Relaxed structures: Hf2ZrMoN4

In Hf2ZrMoN4, every Zr atom was replaced by Cr or W. Each began in the structure of Hf2ZrMoN4, and the atoms and the lattice relaxed within its symmetry.

Hf2ZrMoN4 (P4mm), unstable to distortion according to a learned potential, relaxed in r2SCAN (GPAW):
{"group": "P4mm", "cell": {"a": 3.183, "c": 9.037}, "sites": [["Hf", "1a", 0, 0, 0.4983], ["Hf", "1b", 0.5, 0.5, 0.7647], ["Mo", "1a", 0, 0, 0.0041], ["N", "1a", 0, 0, 0.2562], ["N", "1a", 0, 0, 0.7467], ["N", "1b", 0.5, 0.5, 0.5022], ["N", "1b", 0.5, 0.5, 0.9961], ["Zr", "1b", 0.5, 0.5, 0.2317]]}

Hf2WMoN4 (P4mm), unstable to distortion according to a learned potential, relaxed in r2SCAN (GPAW):
{"group": "P4mm", "cell": {"a": 3.08, "c": 9.168}, "sites": [["Hf", "1a", 0, 0, 0.4847], ["Hf", "1b", 0.5, 0.5, 0.7656], ["Mo", "1a", 0, 0, 0.9837], ["N", "1a", 0, 0, 0.2286], ["N", "1a", 0, 0, 0.7341], ["N", "1b", 0.5, 0.5, 0.0288], ["N", "1b", 0.5, 0.5, 0.5145], ["W", "1b", 0.5, 0.5, 0.26]]}

Hf2WMoN4 (P4mm), held on the lattice of Hf2ZrMoN4, relaxed in PBE (VASP):
{"group": "P4mm", "cell": {"a": 3.186, "c": 9.034}, "sites": [["Hf", "1a", 0, 0, 0.4972], ["Hf", "1b", 0.5, 0.5, 0.758], ["Mo", "1a", 0, 0, 0.016], ["N", "1a", 0, 0, 0.2556], ["N", "1a", 0, 0, 0.7563], ["N", "1b", 0.5, 0.5, 0.4954], ["N", "1b", 0.5, 0.5, 0.9983], ["W", "1b", 0.5, 0.5, 0.2231]]}
